Relaxed structures: InGa4N5

In InGa4N5, one N atom in 15 (next to 4 Ga) was replaced by C, P or Se. All runs used one cell of 30 atoms, in which the atoms and the lattice relaxed.

C substituting for N (next to 4 Ga) in InGa4N5 (I-4), 1 in 15, spin-polarized, relaxed in r2SCAN (VASP):
{"group": "I-4", "cell": {"a": 7.306, "c": 13.795}, "sites": [["C", "2c", 0, 0.5, 0.25], ["Ga", "8g", 0.0971, 0.6951, 0.4987], ["Ga", "8g", 0.1005, 0.6944, 0.8331], ["Ga", "8g", 0.1006, 0.6986, 0.1675], ["In", "2a", 0, 0, 0], ["In", "4e", 0, 0, 0.3336], ["N", "4f", 0, 0.5, 0.5828], ["N", "8g", 0.1038, 0.2139, 0.7573], ["N", "8g", 0.109, 0.2122, 0.0902], ["N", "8g", 0.1106, 0.2116, 0.4245]]}

C substituting for N (next to 4 Ga) in InGa4N5 (I-4), 1 in 15, spin-polarized, relaxed in PBEsol (VASP) (doubtful):
{"group": "I-4", "cell": {"a": 7.283, "c": 13.776}, "sites": [["C", "2a", 0, 0, 0], ["Ga", "8g", 0.0971, 0.1953, 0.2488], ["Ga", "8g", 0.0997, 0.1971, 0.9172], ["Ga", "8g", 0.1005, 0.1946, 0.5831], ["In", "2d", 0, 0.5, 0.75], ["In", "4f", 0, 0.5, 0.0834], ["N", "4e", 0, 0, 0.3329], ["N", "8g", 0.1044, 0.7138, 0.5075], ["N", "8g", 0.1094, 0.7121, 0.8398], ["N", "8g", 0.1106, 0.7116, 0.1746]]}

P substituting for N (next to 4 Ga) in InGa4N5 (I-4), 1 in 15, relaxed in r2SCAN (VASP):
{"group": "I-4", "cell": {"a": 7.365, "c": 14.031}, "sites": [["Ga", "8g", 0.0932, 0.6941, 0.497], ["Ga", "8g", 0.1044, 0.6917, 0.8333], ["Ga", "8g", 0.1116, 0.7211, 0.1571], ["In", "2a", 0, 0, 0], ["In", "4e", 0, 0, 0.3335], ["N", "4f", 0, 0.5, 0.5821], ["N", "8g", 0.0957, 0.2151, 0.7576], ["N", "8g", 0.1113, 0.2094, 0.0883], ["N", "8g", 0.1145, 0.2056, 0.4266], ["P", "2c", 0, 0.5, 0.25]]}

Se substituting for N (next to 4 Ga) in InGa4N5 (I-4), 1 in 15, relaxed in r2SCAN (VASP):
{"group": "I-4", "cell": {"a": 7.408, "c": 14.113}, "sites": [["Ga", "8g", 0.0922, 0.1936, 0.2473], ["Ga", "8g", 0.1052, 0.1911, 0.5834], ["Ga", "8g", 0.1169, 0.2336, 0.9017], ["In", "2d", 0, 0.5, 0.75], ["In", "4f", 0, 0.5, 0.0838], ["N", "4e", 0, 0, 0.3325], ["N", "8g", 0.0958, 0.715, 0.5076], ["N", "8g", 0.1113, 0.7112, 0.8388], ["N", "8g", 0.1143, 0.7058, 0.1768], ["Se", "2a", 0, 0, 0]]}

Se substituting for N (next to 4 Ga) in InGa4N5 (I-4), 1 in 15, relaxed in PBEsol (VASP):
{"group": "I-4", "cell": {"a": 7.391, "c": 14.073}, "sites": [["Ga", "8g", 0.0921, 0.1935, 0.2473], ["Ga", "8g", 0.1053, 0.1912, 0.5834], ["Ga", "8g", 0.1172, 0.2341, 0.9017], ["In", "2d", 0, 0.5, 0.75], ["In", "4f", 0, 0.5, 0.0837], ["N", "4e", 0, 0, 0.3326], ["N", "8g", 0.0955, 0.7151, 0.5076], ["N", "8g", 0.1114, 0.7114, 0.8388], ["N", "8g", 0.1144, 0.7056, 0.1768], ["Se", "2a", 0, 0, 0]]}
